Relaxed structures: YAlGeO5

In YAlGeO5, one Al atom in 4 was replaced by Cd or In. All runs used one cell of 32 atoms, in which the atoms and the lattice relaxed.

Cd substituting for Al in YAlGeO5 (Pbam), 1 in 4, spin-polarized, relaxed in r2SCAN:
32
Lattice="0 0 5.702 7.3066 -0.0245 0 -0.028 8.4545 0" pbc="T T T"
O 4.816 3.811 0.013
O 2.462 4.619 0.013
Cd 0 0 1.415
O 6.38 1.956 1.41
Al 3.639 4.215 1.446
O 0.898 6.474 1.41
O 2.919 2.41 1.465
O 4.359 6.02 1.465
O 3.653 -0.012 1.654
O -0.014 4.227 1.689
Ge 2.852 1.237 2.879
Ge 6.387 3.03 2.872
O 4.772 3.719 2.879
O 2.506 4.712 2.879
Ge 0.892 5.4 2.872
Ge 4.427 7.193 2.879
O 1.173 0.764 2.987
O 6.105 7.666 2.987
O 3.653 -0.012 4.066
O -0.014 4.227 4.113
Al 0 0 4.224
O 6.459 1.774 4.204
O 0.82 6.656 4.204
O 2.969 2.424 4.278
Al 3.639 4.215 4.295
O 4.31 6.006 4.278
O 1.262 0.502 5.497
O 6.016 7.928 5.497
Y 4.668 1.488 5.687
Y 1.049 2.783 5.697
Y 6.229 5.647 5.697
Y 2.61 6.942 5.687

Cd substituting for Al in YAlGeO5 (Pbam), 1 in 4, spin-polarized, relaxed in PBEsol:
32
Lattice="0 0 5.6955 7.2955 -0.0254 0 -0.029 8.4424 0" pbc="T T T"
O 4.82 3.802 0.012
O 2.447 4.615 0.012
Cd 0 0 1.407
O 6.367 1.951 1.394
O 2.911 2.406 1.446
Al 3.633 4.208 1.438
O 4.356 6.011 1.446
O 0.9 6.466 1.394
O 3.648 -0.013 1.642
O -0.015 4.221 1.677
Ge 2.847 1.238 2.874
Ge 6.378 3.019 2.868
O 4.757 3.708 2.875
O 2.509 4.709 2.875
Ge 0.889 5.398 2.868
Ge 4.42 7.179 2.874
O 1.155 0.774 2.982
O 6.112 7.643 2.982
O 3.648 -0.013 4.069
O -0.015 4.221 4.118
Al 0 0 4.231
O 6.445 1.768 4.218
O 0.822 6.649 4.218
O 2.959 2.42 4.287
Al 3.633 4.208 4.295
O 4.308 5.997 4.287
O 1.272 0.509 5.494
O 5.995 7.908 5.494
Y 4.659 1.485 5.681
Y 1.043 2.777 5.689
Y 6.224 5.64 5.689
Y 2.608 6.932 5.681

In substituting for Al in YAlGeO5 (Pbam), 1 in 4, relaxed in r2SCAN:
32
Lattice="0 0 5.7157 7.306 -0.0087 0 -0.01 8.4123 0" pbc="T T T"
O 4.821 3.787 0.005
O 2.475 4.616 0.005
In 0 0 1.437
O 6.397 1.91 1.432
Al 3.648 4.202 1.441
O 0.899 6.494 1.432
O 2.912 2.409 1.465
O 4.384 5.994 1.465
O 3.653 -0.004 1.658
O -0.005 4.206 1.684
Ge 2.84 1.235 2.881
Ge 6.399 3.023 2.872
O 4.777 3.69 2.876
O 2.519 4.713 2.876
Ge 0.897 5.38 2.872
Ge 4.456 7.169 2.881
O 1.167 0.736 2.98
O 6.129 7.667 2.98
O 3.653 -0.004 4.067
O -0.005 4.206 4.106
O 6.472 1.779 4.224
O 0.824 6.624 4.224
Al 0 0 4.277
O 2.959 2.423 4.276
Al 3.648 4.202 4.296
O 4.337 5.98 4.276
O 1.258 0.498 5.565
O 6.038 7.905 5.565
Y 4.666 1.478 5.69
Y 1.072 2.77 5.692
Y 6.224 5.634 5.692
Y 2.63 6.926 5.69

In substituting for Al in YAlGeO5 (Pbam), 1 in 4, relaxed in PBEsol:
32
Lattice="0 0 5.7175 7.2935 -0.0081 0 -0.0093 8.3987 0" pbc="T T T"
O 4.825 3.779 0.004
O 2.46 4.612 0.004
In 0 0 1.434
O 6.381 1.908 1.417
O 2.904 2.406 1.449
Al 3.642 4.195 1.436
O 4.381 5.984 1.449
O 0.903 6.483 1.417
O 3.647 -0.004 1.649
O -0.005 4.199 1.677
Ge 2.835 1.238 2.88
Ge 6.39 3.013 2.875
O 4.761 3.679 2.876
O 2.523 4.712 2.876
Ge 0.894 5.378 2.875
Ge 4.449 7.152 2.88
O 1.149 0.759 2.983
O 6.136 7.632 2.983
O 3.647 -0.004 4.076
O -0.005 4.199 4.118
O 6.452 1.773 4.241
O 0.832 6.618 4.241
Al 0 0 4.284
O 2.95 2.42 4.293
Al 3.642 4.195 4.302
O 4.335 5.971 4.293
O 1.27 0.502 5.568
O 6.014 7.889 5.568
Y 4.654 1.477 5.692
Y 1.068 2.764 5.694
Y 6.216 5.627 5.694
Y 2.631 6.914 5.692
